AlGaIn6N6Sb2 (Cm)

This crystal was built from AlB3N3As (Pm; itself made from BN by substitution) by replacing B by In, then replacing 50% of the Al by Ga in an ordered pattern, then replacing As by Sb.

Method
We optimised the atoms and lattice with plane-wave r2SCAN in VASP, keeping the symmetry. For comparison we relaxed it with PBEsol (VASP).

Computing times, on virtual CPUs of a shared Intel Xeon server
Method | k-points | One run
r2SCAN (VASP) | 6×6×6 | 5.1 min on 16 CPUs
PBEsol (VASP) | 6×6×6 | 4.3 min on 8 CPUs
HSE06 (VASP) | 3×3×3 | 32 min on 16 CPUs
One run is the wall time to compute the 16-atom cell from scratch, at fixed geometry with those k-points, plus any analysis of its bands, orbitals and charges, which differs between methods.

The density of states is a broadened average over interpolated bands, and can be 20% or more from the value at the Fermi level itself.

Properties
Property | r2SCAN | PBEsol
Formation energy (eV/atom) | −0.020 | 0.043
Volume per atom (Å³) | 17.92 | 17.67
Density of states within 0.4 eV of E_F (states/eV per atom) | 0.18 | 0.20

It has no band gap in r2SCAN. The machine-learned potential SevenNet-0 has no result, as it relaxes the crystal to another structure.

Structure
Monoclinic, Cm (No. 8), with a = 12.136 Å, b = 6.911 Å, c = 8.864 Å, β = 129.5°
In 4b (0.3289, 0.249, 0.139), 4b (0.2207, 0.252, 0.409), 2a (0.5279, 0, 0.653), 2a (0.0301, 0, 0.648)
N 4b (0.0145, 0.258, 0.124), 2a (0.1789, 0, 0.994), 2a (0.6789, 0, 0.005), 4b (0.4161, 0.249, 0.452)
Ga 2a (0.0346, 0, 0.028)
Al 2a (0.5379, 0, 0.035)
Sb 2a (0.7745, 0, 0.695), 2a (0.2766, 0, 0.692)